Tetragonal Fe3Ni5 from first principles

This crystal was built from Pt3Ni5 (P4/mmm) by replacing Pt by Fe.

How was it computed?
The geometry is from PBEsol (VASP, 450 eV cutoff) under symmetry constraints. Values from the machine-learned potential PET-OMat-S follow a separate relaxation.

Computing times, on virtual CPUs of a shared Intel Xeon server
Method | k-points | One run
PBEsol (VASP) | 13×13×3 | not given
r2SCAN (Quantum ESPRESSO) | 13×13×3 | 26 min on 16 CPUs
PET-OMat-S | n/a | under 1 s on 1 CPU
PBEsol+DMFT (w2dynamics) | 16×16×4 | not given
One run is the wall time to compute the 8-atom cell from scratch, at fixed geometry with those k-points, plus any analysis of its bands, orbitals and charges, which differs between methods. DMFT's k-points and times are for primitive cells, which can have fewer atoms, and one run covers its bands and all the iterations of its loop.

The anisotropy is the energy with the spins across an axis, as a mean over such directions, less that with them along it. Here that axis is the crystal's main axis of symmetry. It is the spin-orbit part alone, with no dipolar or shape energy, for a perfectly ordered crystal at 0 K, from the magnetic force theorem on a finer k-mesh than the one listed (in the first method, 26×26×5). In tests on 17 metals, PBEsol gave the measured sign for 16, but came within a factor of two for only 10. Bulk Fe3Ni5 was computed with parallel spins. At its relaxed geometry under PBEsol, the lower of two antiparallel starts ends about 20 meV per magnetic atom higher, and no other order was tried.

Where are the atoms?
The crystal is tetragonal (P4/mmm). Its primitive cell in JSON:
{"lattice_angstrom": [[2.4704, 0.0, 0.0], [0.0, 2.4704, 0.0], [0.0, 0.0, 13.9772]], "species": ["Ni", "Ni", "Ni", "Ni", "Ni", "Fe", "Fe", "Fe"], "fractional": [[0.0, 0.0, 0.0], [0.0, 0.0, 0.2509], [0.0, 0.0, 0.7491], [0.5, 0.5, 0.3756], [0.5, 0.5, 0.6244], [0.0, 0.0, 0.5], [0.5, 0.5, 0.1258], [0.5, 0.5, 0.8742]]}

What does the calculation predict?
Property | PBEsol | PET-OMat-S
Formation energy (eV/atom) | −0.047 | −0.054
Spin moment per atom (μB) | 1.34 | n/a
Volume per atom (Å³) | 10.66 | 11.07
Magnetocrystalline anisotropy (positive for an easy axis), in meV/atom | −0.012 | n/a

It has no band gap in PBEsol, and the states at the Fermi level are mainly Ni d and Fe d. Dynamical mean-field theory (PBEsol+DMFT in w2dynamics; U = 6.6 eV and J = 0.82 eV on Fe d; U = 8.5 eV and J = 0.93 eV on Ni d) describes the paramagnet at 600 K. Such results depend on U and J. The paramagnet is a bad metal, in which d electrons of Fe scatter too strongly to form quasiparticles, so it has no mass enhancement. It has unscreened d moments of up to 2.1 μB.

What is known of its stability?
At 0 K, PET-OMat-S finds no imaginary vibration at the zone centre.